Trigonal TiNb3C3 from first principles

TiNb3C3 was built from TaNb3C3 (R3m; itself made from Nb4C3 by substitution) by replacing Ta by Ti.

The geometry is from r2SCAN (our DFT code, 500 eV cutoff) under symmetry constraints. Values from the hybrid HSE06 (our DFT code), PBEsol (our DFT code) and the machine-learned potential MACE-MPA-0 follow a separate relaxation.

Computing times, on virtual CPUs of a shared AMD EPYC server
Method | k-points | One run
r2SCAN (our DFT code) | 12×12×12 | 2.2 min on 1 CPU
PBEsol (our DFT code) | 12×12×12 | 82 s on 1 CPU
r2SCAN+SOC (our DFT code) | 12×12×12 | 2.3 min on 2 CPUs
MS0 (VASP) | 12×12×12 | not given
HSE06 (our DFT code) | 10×10×10 | 84 s on 8 CPUs
HSE12s (our DFT code) | 10×10×10 | 81 s on 8 CPUs
MACE-MPA-0 | n/a | under 1 s on 1 CPU
One run is the wall time to compute the 7-atom cell from scratch, at fixed geometry with those k-points, plus any analysis of its bands, orbitals and charges, which differs between methods.

The formation energy's elemental references include diamond-cubic C. HSE06 tends to make a metal's bands too wide and its moments too large, so a GGA is often nearer to measurement. The density of states is a broadened average over interpolated bands, and can be 20% or more from the value at the Fermi level itself.

data_TiNb3C3
_symmetry_space_group_name_H-M 'R3m'
_symmetry_Int_Tables_number 160
_cell_length_a 3.116
_cell_length_b 3.116
_cell_length_c 30.681
_cell_angle_alpha 90
_cell_angle_beta 90
_cell_angle_gamma 120
loop_
_atom_site_label
_atom_site_fract_x
_atom_site_fract_y
_atom_site_fract_z
C1 0 0 0.4967
C2 0 0 0.0055
C3 0 0 0.9159
Nb1 0 0 0.6266
Nb2 0 0 0.7907
Nb3 0 0 0.206
Ti1 0 0 0.3735

Formation energy (eV/atom): r2SCAN gives −0.705, HSE06 gives −0.719, PBEsol gives −0.648, MACE-MPA-0 gives −0.594
Volume per atom (Å³): r2SCAN gives 12.28, HSE06 gives 12.07, PBEsol gives 12.01, MACE-MPA-0 gives 12.34
Density of states at E_F (states/eV per atom): r2SCAN gives 0.55, HSE06 gives 0.47, PBEsol gives 0.51
Highest phonon at Γ (cm⁻¹): PBEsol gives 689, MACE-MPA-0 gives 619

It has no band gap in r2SCAN, and the states at the Fermi level are mainly Nb d and Ti d. It has none in HSE06 or HSE12s either.

At 0 K, PBEsol finds it unstable against strain.